Trigonal NaLiH6PtO6 from first principles

NaLiH6PtO6 was built from Li2H6PtO6 (P-3) by replacing 50% of the Li by Na in an ordered pattern.

How was it computed?
Structure relaxed by HSE06+D3 in the program VASP. Relaxed separately: r2SCAN+D3(BJ) (our DFT code).

Computing times, on virtual CPUs of a shared Intel Xeon server
Method | k-points | One run
HSE06+D3 (VASP) | 3×3×3 | not given
r2SCAN+D3(BJ) (our DFT code) | 6×6×6 | 87 s on 1 CPU
r2SCAN (VASP) | 6×6×6 | not given
DSH (our DFT code) | 3×3×3 | 80 s on 1 CPU
One run is the wall time to compute the 15-atom cell from scratch, at fixed geometry with those k-points, plus any analysis of its bands, orbitals and charges, which differs between methods. One run of DSH (our DFT code) leaves out the run for its permittivity. Semilocal runs correct the energies, forces and stresses of HSE06+D3 (VASP) for a coarse k-mesh, and a single run's time leaves them out.

Spin-orbit coupling is left out of the properties listed below, though the crystal holds Pt. HSE06+D3 (VASP): In tests on layered crystals, this functional mostly had a layer's own lattice within 1%, but put the layers 2 to 3% too far apart. The HSE06+D3 k-mesh is coarse, which can put its gap about 0.1 eV off.

Where are the atoms?
{"space_group": "P3 (No. 143)", "abc_angstrom": [5.549, 5.549, 4.52], "angles": [90, 90, 120], "sites": [["H", "3d", 0.205, 0.3486, 0.5957], ["H", "3d", 0.3439, 0.1496, 0.4086], ["Na", "1b", 0.3333, 0.6667, 0.0523], ["Li", "1c", 0.6667, 0.3333, 0.9715], ["O", "3d", 0.3183, 0.0316, 0.2381], ["O", "3d", 0.2981, 0.3043, 0.7506], ["Pt", "1a", 0, 0, 0.9973]]}

What does the calculation predict?
Property | Method and value
Band gap (eV) | HSE06+D3 gives 4.57, r2SCAN+D3(BJ) gives 3.08
Formation energy (eV/atom) | r2SCAN+D3(BJ) gives −1.229
Volume per atom (Å³) | HSE06+D3 gives 8.04, r2SCAN+D3(BJ) gives 8.00

In HSE06+D3 the gap is nearly direct. The hybrid DSH in our DFT code disagrees on the band gap, giving 6.87 eV. SCAN+rVV10 in the program VASP has no result, as its relaxation didn't settle in 14 steps.

What is known of its stability?
At 0 K, HSE06+D3 finds no imaginary vibration at the zone centre. Its HSE06+D3 energy of mixing from Li2H6PtO6 and Na2H6PtO6 in the P-3 structure is +12 meV/atom.